Relaxed structures: ZrCl2I2

One point defect at a time was put into ZrCl2I2: Cl vacancy; I vacancy; Cu interstitial. The perfect cell has 30 atoms. Its lattice was held, and the atoms relaxed.

A neutral Cl vacancy in ZrCl2I2 (P2/c), 30-atom cell, spin-polarized, relaxed in r2SCAN+D3(BJ):
29
Lattice="0 8.8892 0 -7.6057 0 5.862 4.0914 0 12.4977" pbc="T T T"
Zr -0.279 1.251 1.517
Cl 0.85 8.165 2.949
I -2.379 5.698 3.077
Cl -2.062 0.725 3.231
Zr -1.035 7.539 4.43
Cl -6.114 0.775 5.716
I -5.795 5.869 5.77
I 0.592 6.069 5.995
I -2.786 3.047 6.089
Cl -2.536 8.223 6.257
Zr -1.634 1.313 7.841
I -6.506 3.027 8.886
I 0.068 3.066 9.008
Cl -0.288 8.198 8.969
I -3.495 5.84 9.25
Cl -3.374 0.728 9.5
I 2.949 5.835 9.613
Zr -2.046 7.668 10.633
Cl -0.892 0.781 12.038
I -0.588 5.867 12.073
I -4.17 2.994 12.414
Cl -3.736 8.064 12.492
I 2.323 3.008 12.615
Cl 2.674 8.116 12.707
Zr -2.645 1.208 13.753
Cl -1.432 8.12 15.141
I -1.185 3.008 15.162
Cl -4.358 0.73 15.521
Zr -3.183 7.633 16.839

A neutral Cl vacancy in ZrCl2I2 (P2/c), 30-atom cell, spin-polarized, relaxed in rVV10:
29
Lattice="0 8.8606 0 -7.3798 0 5.807 4.0999 0 12.5493" pbc="T T T"
Zr -0.257 1.27 1.51
Cl 0.932 8.131 2.944
I -2.306 5.633 3.027
Cl -2.035 0.728 3.249
Zr -0.96 7.48 4.419
Cl -5.849 0.775 5.651
I -5.599 5.786 5.751
I 0.645 5.967 6.014
I -2.628 3.04 6.065
Cl -2.454 8.176 6.285
Zr -1.546 1.291 7.887
I -6.272 3.068 8.862
Cl -0.101 8.175 8.917
I 0.103 3.107 9.08
I -3.344 5.804 9.176
Cl -3.305 0.793 9.535
I 2.955 5.766 9.625
Zr -1.909 7.659 10.596
Cl -0.714 0.804 12.016
I -0.481 5.814 12.09
I -4.001 3.051 12.389
Cl -3.607 8.036 12.504
I 2.374 3.051 12.62
Cl 2.663 8.078 12.774
Zr -2.485 1.222 13.745
Cl -1.212 8.081 15.118
I -1.038 3.04 15.202
Cl -4.193 0.733 15.54
Zr -2.961 7.579 16.835

A neutral I vacancy in ZrCl2I2 (P2/c), 30-atom cell, spin-polarized, relaxed in r2SCAN+D3(BJ):
29
Lattice="0 8.8892 0 -7.6057 0 5.862 4.0914 0 12.4977" pbc="T T T"
Zr -0.476 0.665 1.19
Cl 0.956 8.359 2.936
Cl -2.029 0.725 3.213
I -2.305 5.9 3.201
Zr -0.893 7.724 4.622
Cl -6.041 0.727 5.653
Cl 0.259 0.856 5.935
I -5.945 5.898 5.884
I 0.66 5.939 5.934
I -2.971 3.054 6.3
Cl -2.615 8.146 6.337
Zr -1.463 1.291 7.695
Cl -0.323 8.14 8.997
I 0.032 3.06 9.073
I -3.585 5.89 9.305
Cl -3.222 0.792 9.386
I 3.015 5.836 9.517
Zr -2.077 7.639 10.717
Cl -0.879 0.745 12.044
I -0.665 5.782 12.079
I -4.085 3.014 12.387
Cl 2.258 7.964 12.447
Cl -3.808 8.146 12.426
I 2.721 3.079 12.877
Zr -2.601 1.232 13.795
Cl -1.498 8.101 15.067
I -1.113 3.029 15.164
Cl -4.365 0.818 15.522
Zr -3.232 7.705 16.873

A neutral I vacancy in ZrCl2I2 (P2/c), 30-atom cell, spin-polarized, relaxed in rVV10:
29
Lattice="0 8.8606 0 -7.3798 0 5.807 4.0999 0 12.5493" pbc="T T T"
Zr -0.468 0.706 1.195
Cl -1.995 0.77 3.247
I -2.253 5.848 3.17
Zr -0.834 7.676 4.627
Cl -5.79 0.744 5.586
I -5.713 5.827 5.845
Cl 0.373 0.858 5.925
I 0.681 5.854 5.985
I -2.85 3.103 6.259
Cl -2.567 8.117 6.351
Zr -1.362 1.314 7.694
Cl -6.373 8.315 8.718
Cl -0.183 8.099 8.978
I 0.12 3.101 9.113
I -3.447 5.808 9.272
Cl -3.132 0.801 9.398
I 3.019 5.769 9.548
Zr -1.946 7.586 10.71
Cl -0.705 0.76 12.017
I -0.542 5.706 12.105
I -3.901 3.056 12.345
Cl -3.679 8.106 12.44
Cl 2.279 7.913 12.542
I 2.717 3.122 12.878
Zr -2.426 1.256 13.788
Cl -1.261 8.071 15.036
I -0.963 3.078 15.203
Cl -4.192 0.816 15.534
Zr -2.987 7.659 16.866

A neutral Cu interstitial in ZrCl2I2 (P2/c), 30-atom cell, spin-polarized, relaxed in rVV10 (doubtful):
{"group": "P2", "cell": {"a": 9.391, "b": 8.861, "c": 13.202, "beta": 110.11}, "sites": [["Cl", "2e", 0.0776, 0.9101, 0.1831], ["Cl", "2e", 0.0867, 0.0796, 0.6451], ["Cl", "2e", 0.2501, 0.9088, 0.4758], ["Cl", "2e", 0.2508, 0.0858, 0.0238], ["Cl", "2e", 0.415, 0.9118, 0.8555], ["Cl", "2e", 0.4206, 0.0878, 0.3141], ["Cu", "1b", 0, 0.5004, 0.5], ["I", "2e", 0.0601, 0.3463, 0.1678], ["I", "2e", 0.1092, 0.6579, 0.6739], ["I", "2e", 0.2327, 0.6527, 0.0067], ["I", "2e", 0.2476, 0.3453, 0.4965], ["I", "2e", 0.3937, 0.3449, 0.8364], ["I", "2e", 0.4396, 0.6511, 0.333], ["Zr", "1b", 0, 0.8621, 0.5], ["Zr", "1c", 0.5, 0.1403, 0], ["Zr", "2e", 0.161, 0.1325, 0.3253], ["Zr", "2e", 0.336, 0.8588, 0.1708]]}
